Relaxed structures: AlB3As4

In AlB3As4, a fraction x of the As atoms was replaced by Sb. Every composition used one cell of 8 atoms with 4 of these sites, and the atoms and the lattice relaxed.

AlB3As4 (Cm), relaxed in r2SCAN:
{"group": "Cm", "cell": {"a": 11.785, "b": 3.522, "c": 6.211, "beta": 99.54}, "sites": [["Al", "2a", 0.4358, 0.5, 0.3126], ["As", "2a", 0.0023, 0, 0.9748], ["As", "2a", 0.0132, 0.5, 0.536], ["As", "2a", 0.2298, 0.5, 0.2419], ["As", "2a", 0.2565, 0, 0.7506], ["B", "2a", 0.1814, 0, 0.0502], ["B", "2a", 0.1914, 0.5, 0.5722], ["B", "2a", 0.4395, 0, 0.8116]]}

AlB3As4 (Cm), relaxed in PBEsol:
{"group": "Cm", "cell": {"a": 11.748, "b": 3.505, "c": 6.189, "beta": 99.48}, "sites": [["Al", "2a", 0.4353, 0.5, 0.3123], ["As", "2a", 0.0025, 0, 0.9736], ["As", "2a", 0.014, 0.5, 0.5377], ["As", "2a", 0.2286, 0.5, 0.2415], ["As", "2a", 0.2569, 0, 0.7507], ["B", "2a", 0.1815, 0, 0.0495], ["B", "2a", 0.192, 0.5, 0.5725], ["B", "2a", 0.4393, 0, 0.8122]]}

AlB3SbAs3 (Cm), relaxed in PBEsol:
{"group": "Cm", "cell": {"a": 12.021, "b": 3.605, "c": 6.331, "beta": 99.3}, "sites": [["Al", "2a", 0.4332, 0.5, 0.3299], ["As", "2a", 0.0142, 0.5, 0.5344], ["As", "2a", 0.2315, 0.5, 0.2461], ["As", "2a", 0.2559, 0, 0.7457], ["B", "2a", 0.1894, 0.5, 0.5726], ["B", "2a", 0.1914, 0, 0.0526], ["B", "2a", 0.4334, 0, 0.7941], ["Sb", "2a", 0.001, 0, 0.9746]]}

AlB3Sb2As2 (Cm), relaxed in PBEsol:
{"group": "Cm", "cell": {"a": 12.202, "b": 3.618, "c": 6.571, "beta": 99.5}, "sites": [["Al", "2a", 0.4399, 0.5, 0.2908], ["As", "2a", 0.0015, 0, 0.9682], ["As", "2a", 0.2581, 0, 0.7601], ["B", "2a", 0.1752, 0, 0.0281], ["B", "2a", 0.2014, 0.5, 0.5932], ["B", "2a", 0.4332, 0, 0.8266], ["Sb", "2a", 0.0144, 0.5, 0.546], ["Sb", "2a", 0.2264, 0.5, 0.2369]]}

AlB3Sb3As (Cm), relaxed in PBEsol:
{"group": "Cm", "cell": {"a": 12.561, "b": 3.735, "c": 6.616, "beta": 99.82}, "sites": [["Al", "2a", 0.4371, 0.5, 0.2938], ["As", "2a", 0.0039, 0, 0.9751], ["B", "2a", 0.1721, 0, 0.0458], ["B", "2a", 0.1951, 0.5, 0.573], ["B", "2a", 0.4442, 0, 0.8292], ["Sb", "2a", 0.0129, 0.5, 0.5379], ["Sb", "2a", 0.227, 0.5, 0.2384], ["Sb", "2a", 0.2577, 0, 0.7568]]}

AlB3Sb4 (Cm), relaxed in r2SCAN:
{"group": "Cm", "cell": {"a": 12.9, "b": 3.855, "c": 6.78, "beta": 99.65}, "sites": [["Al", "2a", 0.4353, 0.5, 0.3125], ["B", "2a", 0.182, 0, 0.0491], ["B", "2a", 0.1921, 0.5, 0.5726], ["B", "2a", 0.439, 0, 0.8128], ["Sb", "2a", 0.0021, 0, 0.976], ["Sb", "2a", 0.0125, 0.5, 0.5341], ["Sb", "2a", 0.2305, 0.5, 0.2423], ["Sb", "2a", 0.2565, 0, 0.7506]]}

AlB3Sb4 (Cm), relaxed in PBEsol:
{"group": "Cm", "cell": {"a": 12.836, "b": 3.827, "c": 6.744, "beta": 99.59}, "sites": [["Al", "2a", 0.4348, 0.5, 0.312], ["B", "2a", 0.1821, 0, 0.0484], ["B", "2a", 0.1926, 0.5, 0.5728], ["B", "2a", 0.4388, 0, 0.8132], ["Sb", "2a", 0.0023, 0, 0.9753], ["Sb", "2a", 0.0133, 0.5, 0.5357], ["Sb", "2a", 0.2293, 0.5, 0.2419], ["Sb", "2a", 0.2568, 0, 0.7507]]}
